Relaxed structures: PdSe2

A uniaxial stress strained PdSe2 along [010]. Positive strain is tensile. The atoms and the rest of the lattice relaxed, so that the only stress is the imposed one.

PdSe2 (started in Pa-3), relaxed in LDA+SOC (our DFT code):
{"group": "Pbca", "cell": {"a": 6.094, "b": 6.102, "c": 6.105}, "sites": [["Pd", "4a", 0, 0, 0], ["Se", "8c", 0.116, 0.116, 0.384]]}

PdSe2 (started in Pa-3), relaxed in TM (VASP):
{"group": "Pbca", "cell": {"a": 6.175, "b": 6.183, "c": 6.19}, "sites": [["Pd", "4a", 0, 0, 0], ["Se", "8c", 0.1131, 0.1131, 0.3869]]}

PdSe2 (Pa-3), -1% uniaxial strain along [010], relaxed in PBEsol (Quantum ESPRESSO):
{"group": "Pbca", "cell": {"a": 6.088, "b": 6.174, "c": 6.192}, "sites": [["Pd", "4a", 0, 0, 0], ["Se", "8c", 0.1145, 0.115, 0.6149]]}

PdSe2 (Pa-3), -1% uniaxial strain along [010], relaxed in LDA+SOC (our DFT code):
{"group": "Pbca", "cell": {"a": 6.032, "b": 6.143, "c": 6.118}, "sites": [["Pd", "4a", 0, 0, 0], ["Se", "8c", 0.1159, 0.6162, 0.1162]]}

PdSe2 (Pa-3), +1% uniaxial strain along [010], relaxed in PBEsol (Quantum ESPRESSO):
{"group": "Pbca", "cell": {"a": 6.122, "b": 6.138, "c": 6.211}, "sites": [["Pd", "4a", 0, 0, 0], ["Se", "8c", 0.1146, 0.6147, 0.1147]]}

PdSe2 (Pa-3), +1% uniaxial strain along [010], relaxed in LDA+SOC (our DFT code):
{"group": "Pbca", "cell": {"a": 6.066, "b": 6.153, "c": 6.086}, "sites": [["Pd", "4a", 0, 0, 0], ["Se", "8c", 0.116, 0.116, 0.384]]}

PdSe2 (Pa-3), +1% uniaxial strain along [010], relaxed in TM (VASP):
{"group": "Pbca", "cell": {"a": 6.147, "b": 6.162, "c": 6.244}, "sites": [["Pd", "4a", 0, 0, 0], ["Se", "8c", 0.1129, 0.6131, 0.1129]]}

PdSe2 (Pa-3), +2% uniaxial strain along [010], relaxed in PBEsol (Quantum ESPRESSO):
{"group": "Pbca", "cell": {"a": 6.099, "b": 6.114, "c": 6.272}, "sites": [["Pd", "4a", 0, 0, 0], ["Se", "8c", 0.1144, 0.6147, 0.1147]]}

PdSe2 (Pa-3), +2% uniaxial strain along [010], relaxed in LDA+SOC (our DFT code):
{"group": "Pbca", "cell": {"a": 6.05, "b": 6.214, "c": 6.057}, "sites": [["Pd", "4a", 0, 0, 0], ["Se", "8c", 0.1159, 0.1159, 0.3844]]}

PdSe2 (Pa-3), +2% uniaxial strain along [010], relaxed in TM (VASP):
{"group": "Pbca", "cell": {"a": 6.117, "b": 6.139, "c": 6.306}, "sites": [["Pd", "4a", 0, 0, 0], ["Se", "8c", 0.113, 0.6132, 0.1127]]}

PdSe2 (Pa-3), +2% uniaxial strain along [010], other dimensions held, relaxed in PBEsol (Quantum ESPRESSO):
{"group": "Pbca", "cell": {"a": 6.157, "b": 6.159, "c": 6.272}, "sites": [["Pd", "4a", 0, 0, 0], ["Se", "8c", 0.1138, 0.6138, 0.1136]]}

PdSe2 (Pa-3), +2% uniaxial strain along [010], other dimensions held, relaxed in LDA+SOC (our DFT code):
{"group": "Pbca", "cell": {"a": 6.098, "b": 6.214, "c": 6.11}, "sites": [["Pd", "4a", 0, 0, 0], ["Se", "8c", 0.1154, 0.1151, 0.3846]]}

PdSe2 (Pa-3), +2% uniaxial strain along [010], other dimensions held, relaxed in TM (VASP):
{"group": "Pbca", "cell": {"a": 6.182, "b": 6.306, "c": 6.184}, "sites": [["Pd", "4a", 0, 0, 0], ["Se", "8c", 0.1127, 0.1122, 0.3874]]}
